Tetragonal ScPb2TaO6 from first principles

This crystal was built from ScPb2TaO6 (I4/m) by rearranging the Sc and Ta atoms into a pattern of space group P4/mcc.

HSE06: hybrid DFT (VASP), gave the structure
r2SCAN: meta-GGA DFT (VASP), relaxed for itself
SevenNet-l3i5: machine-learned potential, relaxed for itself

Computing times, on virtual CPUs of a shared Intel Xeon server
Method | k-points | One run
HSE06 (VASP) | 3×3×2 | not given
r2SCAN (VASP) | 4×4×3 | not given
mBJ (VASP) | 4×4×3 | not given
TASK (GPAW) | 4×4×3 | 28 min on 8 CPUs
DD-r2SCANH (VASP) | 2×2×2 | not given
SevenNet-l3i5 | n/a | 1.2 s on 1 CPU
One run is the wall time to compute the 20-atom cell from scratch, at fixed geometry with those k-points, plus any analysis of its bands, orbitals and charges, which differs between methods. One run of DD-r2SCANH (VASP) leaves out the run for its permittivity. Semilocal runs correct the energies, forces and stresses of HSE06 (VASP) for a coarse k-mesh, and a single run's time leaves them out.

A machine-learned potential finds that this structure, once disturbed, distorts and gains at least 20 meV per atom. Spin-orbit coupling is left out of the properties listed below, though the crystal holds Pb. The HSE06 k-mesh is coarse, which can put its gap about 0.05 eV off.

data_ScPb2TaO6
_symmetry_space_group_name_H-M 'P4/mcc'
_symmetry_Int_Tables_number 124
_cell_length_a 5.724
_cell_length_b 5.724
_cell_length_c 8.168
_cell_angle_alpha 90
_cell_angle_beta 90
_cell_angle_gamma 90
loop_
_atom_site_label
_atom_site_fract_x
_atom_site_fract_y
_atom_site_fract_z
O1 0 0 0.25
O2 0.5 0.5 0.25
O3 0.2179 0.3043 0
Sc1 0 0 0
Ta1 0.5 0.5 0
Pb1 0 0.5 0.25

Band gap (eV): HSE06 gives 3.17, r2SCAN gives 2.56
Formation energy (eV/atom): HSE06 gives −2.424, r2SCAN gives −2.600, SevenNet-l3i5 gives −2.348
Volume per atom (Å³): HSE06 gives 13.38, r2SCAN gives 13.45, SevenNet-l3i5 gives 13.74
Harmonic-mean electron mass (m_e): r2SCAN gives 0.296

In HSE06 the gap is direct in this ordered cell.

A sample of this composition has been made, with a cell that fits Fm-3m (Caranoni et al., 1993).

At 0 K, SevenNet-l3i5 finds it unstable, with imaginary vibration at the zone centre (down to 97i cm⁻¹). In HSE06 another ordering, of space group I4/m, lies 26 meV/atom lower.